Relaxed structures: RbTbZnTe3

One point defect at a time was put into RbTbZnTe3: Zn vacancy; Te-on-Zn antisite. The perfect cell has 36 atoms. Its lattice was held, and the atoms relaxed.

RbTbZnTe3 (Cmcm), spin-polarized, not the ground state, relaxed in PBEsol:
{"group": "Cmcm", "cell": {"a": 4.346, "b": 16.063, "c": 11.528}, "sites": [["Rb", "4c", 0, 0.2508, 0.25], ["Tb", "4a", 0, 0, 0], ["Te", "4c", 0, 0.0658, 0.75], ["Te", "8f", 0, 0.373, 0.5607], ["Zn", "4c", 0, 0.4641, 0.75]]}

A neutral Zn vacancy in RbTbZnTe3 (Cmcm), 36-atom cell, spin-polarized, not the ground state, relaxed in PBEsol:
{"group": "Amm2", "cell": {"a": 11.528, "b": 13.039, "c": 16.063}, "sites": [["Rb", "2a", 0, 0, 0.5888], ["Rb", "2b", 0.5, 0, 0.0766], ["Rb", "4d", 0, 0.1676, 0.0842], ["Rb", "4e", 0.5, 0.1623, 0.5872], ["Tb", "4c", 0.2504, 0, 0.3339], ["Tb", "8f", 0.2552, 0.1638, 0.8308], ["Te", "2a", 0, 0, 0.2686], ["Te", "2b", 0.5, 0, 0.3997], ["Te", "4c", 0.1898, 0, 0.9594], ["Te", "4c", 0.2963, 0, 0.7052], ["Te", "4d", 0, 0.1683, 0.7695], ["Te", "4e", 0.5, 0.17, 0.8975], ["Te", "8f", 0.1913, 0.1678, 0.4589], ["Te", "8f", 0.311, 0.165, 0.2066], ["Zn", "2a", 0, 0, 0.8682], ["Zn", "4d", 0, 0.167, 0.3704], ["Zn", "4e", 0.5, 0.1672, 0.3004]]}
